Relaxed structures: ScTeCl

A uniaxial stress strained a sheet of ScTeCl in its plane, at right angles to a shortest lattice vector. Positive strain is tensile. The atoms and the rest of the lattice relaxed, so that the only stress is the imposed one.

A sheet of ScTeCl, relaxed in LDA (our DFT code):
6
Lattice="5.9321 0 0 0 4.306 0 0 0 18.2729" pbc="T T F"
Cl 4.506 2.153 6.27
Te 1.334 0 7.789
Sc 3.073 2.153 7.984
Sc 0.107 0 10.289
Te 4.3 2.153 10.484
Cl 1.54 0 12.003

A sheet of ScTeCl, relaxed in r2SCAN (our DFT code):
6
Lattice="6.2372 0 0 0 4.4801 0 0 0 18.2729" pbc="T T F"
Cl 4.633 2.24 6.184
Te 1.506 0 7.845
Sc 3.232 2.24 7.956
Sc 0.113 0 10.316
Te 4.625 2.24 10.428
Cl 1.514 0 12.089

A sheet of ScTeCl, relaxed in PBEsol (SIESTA):
6
Lattice="6.0817 0 0 0 4.357 0 0 0 18.2729" pbc="T T F"
Cl 4.563 2.178 6.213
Te 1.403 0 7.777
Sc 3.171 2.178 7.98
Sc 0.131 0 10.293
Te 4.444 2.178 10.495
Cl 1.522 0 12.06

A sheet of ScTeCl, +1.2% uniaxial strain in its plane, at right angles to a shortest lattice vector, relaxed in LDA (our DFT code):
6
Lattice="6.0029 0 0 0 4.29 0 0 0 18.2729" pbc="T T F"
Cl 4.556 2.145 6.304
Te 1.358 0 7.784
Sc 3.105 2.145 8.002
Sc 0.103 0 10.271
Te 4.359 2.145 10.489
Cl 1.555 0 11.969

A sheet of ScTeCl, +1.2% uniaxial strain in its plane, at right angles to a shortest lattice vector, relaxed in r2SCAN (our DFT code):
6
Lattice="6.3156 0 0 0 4.4619 0 0 0 18.2729" pbc="T T F"
Cl 4.679 2.231 6.201
Te 1.536 0 7.845
Sc 3.274 2.231 7.971
Sc 0.116 0 10.302
Te 4.694 2.231 10.427
Cl 1.521 0 12.071

A sheet of ScTeCl, +2.4% uniaxial strain in its plane, at right angles to a shortest lattice vector, relaxed in LDA (our DFT code):
6
Lattice="6.074 0 0 0 4.2709 0 0 0 18.2729" pbc="T T F"
Cl 4.605 2.135 6.334
Te 1.382 0 7.78
Sc 3.139 2.135 8.018
Sc 0.102 0 10.255
Te 4.419 2.135 10.493
Cl 1.568 0 11.939

A sheet of ScTeCl, +2.4% uniaxial strain in its plane, at right angles to a shortest lattice vector, relaxed in r2SCAN (our DFT code):
6
Lattice="6.3904 0 0 0 4.4459 0 0 0 18.2729" pbc="T T F"
Cl 4.722 2.223 6.218
Te 1.565 0 7.846
Sc 3.313 2.223 7.984
Sc 0.118 0 10.289
Te 4.761 2.223 10.426
Cl 1.527 0 12.055

A sheet of ScTeCl, +3.6% uniaxial strain in its plane, at right angles to a shortest lattice vector, relaxed in LDA (our DFT code):
6
Lattice="6.1452 0 0 0 4.253 0 0 0 18.2729" pbc="T T F"
Cl 4.654 2.127 6.365
Te 1.407 0 7.775
Sc 3.172 2.127 8.037
Sc 0.1 0 10.236
Te 4.479 2.127 10.498
Cl 1.581 0 11.908

A sheet of ScTeCl, +3.6% uniaxial strain in its plane, at right angles to a shortest lattice vector, relaxed in r2SCAN (our DFT code):
6
Lattice="6.4653 0 0 0 4.4316 0 0 0 18.2729" pbc="T T F"
Cl 4.765 2.216 6.234
Te 1.596 0 7.849
Sc 3.353 2.216 7.998
Sc 0.12 0 10.275
Te 4.828 2.216 10.424
Cl 1.532 0 12.039

A sheet of ScTeCl, +3.6% uniaxial strain in its plane, at right angles to a shortest lattice vector, relaxed in PBEsol (SIESTA):
6
Lattice="6.2819 0 0 0 4.3206 0 0 0 18.2729" pbc="T T F"
Cl 4.696 2.16 6.297
Te 1.478 0 7.768
Sc 3.263 2.16 8.031
Sc 0.122 0 10.242
Te 4.619 2.16 10.505
Cl 1.555 0 11.976

A sheet of ScTeCl, +3.6% uniaxial strain in its plane, at right angles to a shortest lattice vector, other dimensions held, relaxed in LDA (our DFT code):
6
Lattice="6.1452 0 0 0 4.3061 0 0 0 18.2729" pbc="T T F"
Cl 4.65 2.153 6.379
Te 1.421 0 7.782
Sc 3.161 2.153 8.043
Sc 0.089 0 10.23
Te 4.494 2.153 10.491
Cl 1.577 0 11.894

A sheet of ScTeCl, +3.6% uniaxial strain in its plane, at right angles to a shortest lattice vector, other dimensions held, relaxed in r2SCAN (our DFT code):
6
Lattice="6.4653 0 0 0 4.4795 0 0 0 18.2729" pbc="T T F"
Cl 4.755 2.24 6.234
Te 1.612 0 7.861
Sc 3.347 2.24 8
Sc 0.114 0 10.273
Te 4.845 2.24 10.412
Cl 1.522 0 12.039
